Relaxed structures: Cd2SSe

One point defect at a time was put into Cd2SSe: S vacancy (site 2 of 2); Se vacancy (site 2 of 2); Cd vacancy (next to 4 Se). The perfect cell has 24 atoms. Its lattice was held, and the atoms relaxed.

Cd2SSe (Pmm2), relaxed in PBEsol (VASP):
{"group": "Pmm2", "cell": {"a": 4.214, "b": 12.667, "c": 5.947}, "sites": [["Cd", "1b", 0, 0.5, 0.012], ["Cd", "1c", 0.5, 0, 0.4877], ["Cd", "2g", 0, 0.1754, 0.9874], ["Cd", "2h", 0.5, 0.3417, 0.5118], ["S", "1d", 0.5, 0.5, 0.2509], ["S", "2g", 0, 0.3412, 0.7504], ["Se", "1a", 0, 0, 0.7501], ["Se", "2h", 0.5, 0.1742, 0.25]]}

A neutral S vacancy (site 2 of 2) in Cd2SSe (Pmm2), 24-atom cell, relaxed in PBEsol (VASP):
{"group": "Amm2", "cell": {"a": 12.667, "b": 8.428, "c": 11.895}, "sites": [["Cd", "2a", 0, 0, 0.0073], ["Cd", "2a", 0, 0, 0.5035], ["Cd", "4c", 0.3386, 0, 0.4866], ["Cd", "4c", 0.385, 0, 0.0175], ["Cd", "4e", 0.5, 0.2324, 0.7492], ["Cd", "8f", 0.177, 0.2472, 0.2534], ["S", "2b", 0.5, 0, 0.6161], ["S", "8f", 0.3425, 0.2433, 0.876], ["Se", "4c", 0.1747, 0, 0.6228], ["Se", "4c", 0.1876, 0, 0.1175], ["Se", "4d", 0, 0.2491, 0.8721]]}

A neutral Se vacancy (site 2 of 2) in Cd2SSe (Pmm2), 24-atom cell, relaxed in PBEsol (VASP):
{"group": "Amm2", "cell": {"a": 12.667, "b": 8.428, "c": 11.895}, "sites": [["Cd", "2b", 0.5, 0, 0.0015], ["Cd", "2b", 0.5, 0, 0.499], ["Cd", "4c", 0.1668, 0, 0.0168], ["Cd", "4c", 0.1832, 0, 0.4899], ["Cd", "4d", 0, 0.1768, 0.7232], ["Cd", "8f", 0.3372, 0.2497, 0.2514], ["S", "4c", 0.3364, 0, 0.6268], ["S", "4c", 0.3386, 0, 0.1298], ["S", "4e", 0.5, 0.2488, 0.878], ["Se", "2a", 0, 0, 0.1475], ["Se", "8f", 0.1621, 0.241, 0.8731]]}

A neutral Cd vacancy (next to 4 Se) in Cd2SSe (Pmm2), 24-atom cell, spin-polarized, relaxed in PBEsol (VASP):
{"group": "Amm2", "cell": {"a": 12.667, "b": 8.428, "c": 11.895}, "sites": [["Cd", "2a", 0, 0, 0.4973], ["Cd", "4c", 0.3311, 0, 0.0016], ["Cd", "4c", 0.3394, 0, 0.4944], ["Cd", "4e", 0.5, 0.25, 0.7464], ["Cd", "8f", 0.1684, 0.2408, 0.2548], ["S", "2b", 0.5, 0, 0.1226], ["S", "2b", 0.5, 0, 0.6239], ["S", "8f", 0.3372, 0.249, 0.8738], ["Se", "4c", 0.1512, 0, 0.1143], ["Se", "4c", 0.1711, 0, 0.6264], ["Se", "4d", 0, 0.2318, 0.8848]]}
